Tetragonal FePt6Ag from first principles

This crystal was built from FePt6Pd (P4/mmm) by replacing Pd by Ag.

The geometry is from PBEsol (VASP, 450 eV cutoff) under symmetry constraints. Values from the machine-learned potential MACE-MPA-0 follow a separate relaxation.

Computing times, on virtual CPUs of a shared Intel Xeon server
Method | k-points | One run
PBEsol (VASP) | 9×9×5 | not given
r2SCAN-L (VASP) | 9×9×5 | not given
SCAN (GPAW) | 9×9×5 | 5.9 min on 8 CPUs
MACE-MPA-0 | n/a | under 1 s on 1 CPU
PBEsol+DMFT (w2dynamics) | 10×10×6 | not given
One run is the wall time to compute the 8-atom cell from scratch, at fixed geometry with those k-points, plus any analysis of its bands, orbitals and charges, which differs between methods. DMFT's k-points and times are for primitive cells, which can have fewer atoms, and one run covers its bands and all the iterations of its loop.

The anisotropy is the energy with the spins across an axis, as a mean over such directions, less that with them along it. Here that axis is the crystal's main axis of symmetry. It is the spin-orbit part alone, with no dipolar or shape energy, for a perfectly ordered crystal at 0 K, from the magnetic force theorem on a finer k-mesh than the one listed (in the first method, 17×17×8). In tests on 17 metals, PBEsol gave the measured sign for 16, but came within a factor of two for only 10. Bulk FePt6Ag was computed with parallel spins. At its relaxed geometry under PBEsol, one antiparallel start ends about 95 meV per magnetic atom higher, and no other order was tried.

Formation energy (eV/atom): PBEsol gives −0.096, MACE-MPA-0 gives −0.100
Spin moment per atom (μB): PBEsol gives 0.52
Volume per atom (Å³): PBEsol gives 14.78, MACE-MPA-0 gives 15.40
Magnetocrystalline anisotropy (positive for an easy axis), in meV/atom: PBEsol gives 0.189

It has no band gap in PBEsol, and the states at the Fermi level are mainly Pt d. With levels on about a quarter more k-points along each axis than its usual fine mesh, PBEsol gives a magnetocrystalline anisotropy (positive for an easy axis) of 0.152 meV/atom. Dynamical mean-field theory (PBEsol+DMFT in w2dynamics; U = 6.6 eV and J = 0.82 eV on Fe d) describes the paramagnet at 600 K. Such results depend on U and J. The paramagnet is a bad metal, in which d electrons of Fe scatter too strongly to form quasiparticles, so it has no mass enhancement. It has unscreened d moments of up to 2.9 μB.

At 0 K, MACE-MPA-0 finds no imaginary vibration in a supercell of 32 atoms.

The crystal is tetragonal (P4/mmm). Its primitive cell in extended XYZ format, in Å:
8
Lattice="3.8981 0 0 0 3.8981 0 0 0 7.7816" pbc="T T T"
Fe 0 0 0
Ag 0 0 3.891
Pt 1.949 1.949 0
Pt 1.949 1.949 3.891
Pt 0 1.949 1.866
Pt 0 1.949 5.916
Pt 1.949 0 1.866
Pt 1.949 0 5.916